CsKCAs2 (C2/m)

CsKCAs2 was modelled from K2CN2 (C2/m) by replacing N by As, then making a 2 + 2 superlattice of K and Cs (001) planes.

Our DFT code relaxed the cell in HSE06, with our DFT code's soft PAW datasets, plane waves to 420 eV, Gaussian smearing of 0.02 eV. A copy was also relaxed with r2SCAN (our DFT code) and the machine-learned potential PET-OMAD-S.

Computing times, on virtual CPUs of a shared AMD EPYC server
Method | k-points | One run
HSE06 (our DFT code) | 5×5×2 | 1.7 min on 2 CPUs
r2SCAN (our DFT code) | 5×5×2 | 57 s on 1 CPU
r2SCAN+D3(BJ) (our DFT code) | 5×5×2 | 32 s on 1 CPU
rMGGAC (VASP) | 5×5×2 | not given
DD-r2SCANH (VASP) | 3×3×1 | not given
PET-OMAD-S | n/a | under 1 s on 1 CPU
One run is the wall time to compute the 10-atom cell from scratch, at fixed geometry with those k-points, plus any analysis of its bands, orbitals and charges, which differs between methods. One run of DD-r2SCANH (VASP) leaves out the run for its permittivity.

A machine-learned potential finds that this structure, once disturbed, distorts and gains at least 21 meV per atom. The formation energy's elemental references include diamond-cubic C.

The crystal is monoclinic, C2/m (No. 12), with a = 7.491 Å, b = 7.325 Å, c = 14.064 Å, β = 103.9°. Its sites are C 2a (0, 0, 0), 2d (0, 1/2, 1/2); As 4i (0.090, 0, 0.8954), 4i (0.566, 0, 0.3885); Cs 4i (0.063, 0, 0.3716); K 4i (0.396, 0, 0.1244).

Property | Method and value
Band gap (eV) | HSE06 gives 1.84, r2SCAN gives 1.51
Formation energy (eV/atom) | HSE06 gives −0.006, r2SCAN gives −0.133, PET-OMAD-S gives 0.075
Volume per atom (Å³) | HSE06 gives 37.45, r2SCAN gives 36.66, PET-OMAD-S gives 35.20
Harmonic-mean hole mass (m_e) | HSE06 gives 1.08

In HSE06 the gap is indirect. The hybrid DD-r2SCANH in the program VASP disagrees on the band gap, giving 2.75 eV.

At 0 K, PBEsol in our DFT code finds a vibration that is very soft or unstable.